Computed properties of MgGa2S2Te2 (P1)

This crystal was built from MgGa2Se2Te2 (P1) by replacing Se by S.

How was it computed?
The geometry is from r2SCAN (VASP, 450 eV cutoff). Single-point runs followed with the hybrid HSE06 (VASP). Values from PBEsol (VASP) follow a separate relaxation.

Computing times, on virtual CPUs of a shared AMD EPYC server
Method | k-points | One run
r2SCAN (VASP) | 5×5×4 | not given
PBEsol (VASP) | 5×5×4 | not given
GLLB-SC (GPAW) | 5×5×4 | 2.4 min on 2 CPUs
TASK (GPAW) | 5×5×4 | 2.6 min on 4 CPUs
HSE12s (VASP) | 3×3×3 | not given
HSE06 (VASP) | 3×3×3 | not given
One run is the wall time to compute the 7-atom cell from scratch, at fixed geometry with those k-points, plus any analysis of its bands, orbitals and charges, which differs between methods.

Spin-orbit coupling is left out of the properties listed below, though the crystal holds Te. The formation energy's elemental references include the S8 molecule.

Where are the atoms?
The crystal is triclinic (P1). Its primitive cell in POSCAR format:
MgGa2S2Te2
1.0
5.7946 -0.0257 0.0245
-0.0381 5.9801 0.0512
-2.7934 -2.7766 5.4895
Mg Ga S Te
1 2 2 2
Direct
0.0031 0.9914 0.0083
0.281 0.7726 0.4997
0.4988 0.5461 0.9935
0.3864 0.8717 0.2455
0.6119 0.6557 0.7494
0.1147 0.1558 0.7177
0.8695 0.4182 0.2804

Mg has 2 S at 2.46 and 2 Te at 2.80 to 2.82 Å; Ga has 2 S at 2.31 to 2.32 and 2 Te at 2.60 to 2.62 Å.

What does the calculation predict?
Property | r2SCAN | HSE06 | PBEsol
Band gap (eV) | 2.23 | 2.64 | 1.73
Formation energy (eV/atom) | −0.807 | n/a | −0.648
Volume per atom (Å³) | 27.35 | n/a | 26.62
Mean static permittivity | n/a | n/a | 10.6
Bulk modulus (GPa) | 36 | n/a | 33
Harmonic-mean electron mass (m_e) | 0.244 | n/a | 0.201

In r2SCAN the gap is indirect; the valence edge is mainly Te p.

What is known of its stability?
At 0 K, PBEsol finds no imaginary vibration at the zone centre.